Relaxed structures: Zr5Te6

In Zr5Te6, one Zr atom in 15 (site 1 of 4) was replaced by Fe or Ru. All runs used one cell of 33 atoms, in which the atoms and the lattice relaxed.

Fe substituting for Zr (site 1 of 4) in Zr5Te6 (P-3m1), 1 in 15, spin-polarized, relaxed in r2SCAN:
33
Lattice="0 0.0077 7.0083 11.9471 0 0 5.9735 10.4299 0.0111" pbc="T T T"
Zr 1.798 3.14 0.014
Zr 10.149 3.14 0.014
Zr 4.166 7.183 0.015
Zr 7.781 7.183 0.015
Te 11.947 9.141 1.427
Te 10.021 5.805 1.505
Te 13.872 5.805 1.505
Te 4.039 2.263 1.733
Te 7.908 2.263 1.733
Te 5.973 5.74 1.778
Te 7.846 9.305 1.939
Te 16.048 9.305 1.939
Te 11.947 2.288 2.084
Zr 2.257 3.754 3.497
Zr 9.69 3.754 3.497
Zr 8.156 6.703 3.525
Zr 15.738 6.703 3.525
Zr 11.947 7.03 3.451
Zr 10.273 10.242 3.479
Zr 13.621 10.242 3.479
Zr 5.973 3.474 3.571
Te 1.939 1.116 4.99
Te 10.008 1.116 4.99
Te 5.973 8.212 5.059
Te 11.947 4.644 5.211
Te 5.973 1.158 5.436
Te 10.002 8.047 5.358
Te 13.891 8.047 5.358
Te 4.082 4.596 5.536
Te 7.865 4.596 5.536
Fe 11.947 1.001 6.853
Zr 9.615 10.431 6.997
Zr 14.279 10.431 6.997

Fe substituting for Zr (site 1 of 4) in Zr5Te6 (P-3m1), 1 in 15, spin-polarized, relaxed in PBEsol:
33
Lattice="0 0.0024 6.9377 11.7003 0 0 5.8501 10.2069 0.0033" pbc="T T T"
Zr 1.753 3.056 0.008
Zr 9.947 3.056 0.008
Zr 4.081 7.053 0.01
Zr 7.619 7.053 0.01
Te 11.7 8.954 1.398
Te 9.822 5.684 1.453
Te 13.579 5.684 1.453
Te 3.965 2.23 1.688
Te 7.735 2.23 1.688
Te 5.85 5.591 1.729
Te 7.636 9.121 1.955
Te 15.764 9.121 1.955
Te 11.7 2.178 2.068
Zr 11.7 6.833 3.395
Zr 10.043 10.064 3.444
Zr 13.357 10.064 3.444
Zr 5.85 3.372 3.544
Zr 2.174 3.664 3.456
Zr 9.525 3.664 3.456
Zr 7.976 6.563 3.484
Zr 15.424 6.563 3.484
Te 1.853 1.073 4.909
Te 9.847 1.073 4.909
Te 5.85 8.081 4.985
Te 11.7 4.564 5.19
Te 9.816 7.868 5.305
Te 13.584 7.868 5.305
Te 5.85 1.134 5.433
Te 3.996 4.483 5.496
Te 7.704 4.483 5.496
Fe 11.7 0.944 6.77
Zr 9.366 10.195 6.924
Zr 14.034 10.195 6.924

Ru substituting for Zr (site 1 of 4) in Zr5Te6 (P-3m1), 1 in 15, relaxed in r2SCAN:
{"group": "P3m1", "cell": {"a": 11.817, "c": 7.124}, "sites": [["Ru", "1a", 0, 0, 0.0908], ["Te", "3d", 0.1073, 0.2145, 0.2917], ["Te", "3d", 0.114, 0.557, 0.2137], ["Te", "3d", 0.2116, 0.1058, 0.7111], ["Te", "3d", 0.2231, 0.4462, 0.7384], ["Te", "3d", 0.4502, 0.2251, 0.2273], ["Te", "3d", 0.5588, 0.1177, 0.7897], ["Zr", "1b", "1/3", "2/3", 0.4818], ["Zr", "1c", "2/3", "1/3", 0.5018], ["Zr", "6e", 0.0084, 0.2991, 0.9968], ["Zr", "6e", 0.3671, 0.0153, 0.4974]]}

Ru substituting for Zr (site 1 of 4) in Zr5Te6 (P-3m1), 1 in 15, relaxed in PBEsol:
{"group": "P3m1", "cell": {"a": 11.589, "c": 7.041}, "sites": [["Ru", "1b", "1/3", "2/3", 0.086], ["Te", "3d", 0.1066, 0.2133, 0.2262], ["Te", "3d", 0.1185, 0.5593, 0.2945], ["Te", "3d", 0.2149, 0.1075, 0.795], ["Te", "3d", 0.2309, 0.4619, 0.7051], ["Te", "3d", 0.448, 0.224, 0.2086], ["Te", "3d", 0.5569, 0.1138, 0.7431], ["Zr", "1a", 0, 0, 0.5065], ["Zr", "1c", "2/3", "1/3", 0.4815], ["Zr", "6e", 0.0378, 0.3758, 0.9961], ["Zr", "6e", 0.3191, 0.0192, 0.4978]]}
